Computed properties of PtNi6AgAl8 (Cmmm)

The starting structure is that of PtNi3Al4 (P4/mmm), with 1/2 of the Pt replaced by Ag in one ordered arrangement.

PBEsol: plane-wave DFT (VASP), gave the structure
PET-OMat-S: machine-learned potential, relaxed for itself

Computing times, on virtual CPUs of a shared Intel Xeon server
Method | k-points | One run
PBEsol (VASP) | 10×5×5 | 2.1 min on 4 CPUs
r2SCAN (VASP) | 10×5×5 | 5.2 min on 6 CPUs
PET-OMat-S | n/a | under 1 s on 1 CPU
One run is the wall time to compute the 16-atom cell from scratch, at fixed geometry with those k-points, plus any analysis of its bands, orbitals and charges, which differs between methods.

The properties listed below are for a state with no moment on Ni. The density of states is a broadened average over interpolated bands, and can be 20% or more from the value at the Fermi level itself.

The crystal is orthorhombic, Cmmm (No. 65), with a = 5.754 Å, b = 24.352 Å, c = 2.863 Å. Its sites are Al 8p (0.242, 0.0739, 0), 8p (0.252, 0.1912, 0); Ni 4j (0, 0.1339, 1/2), 4j (0, 0.2501, 1/2), 4j (0, 0.3693, 1/2); Ag 2c (0, 1/2, 1/2); Pt 2d (0, 0, 1/2).

At 0 K, PET-OMat-S finds a vibration that is very soft or unstable.

Property | Method and value
Formation energy (eV/atom) | PBEsol gives −0.640, PET-OMat-S gives −0.614
Volume per atom (Å³) | PBEsol gives 12.54, PET-OMat-S gives 12.88
Bulk modulus (GPa) | PET-OMat-S gives 152
Density of states within 0.4 eV of E_F (states/eV per atom) | PBEsol gives 0.38

It has no band gap in PBEsol. The force field EAM has no result, as it relaxes the crystal to another structure.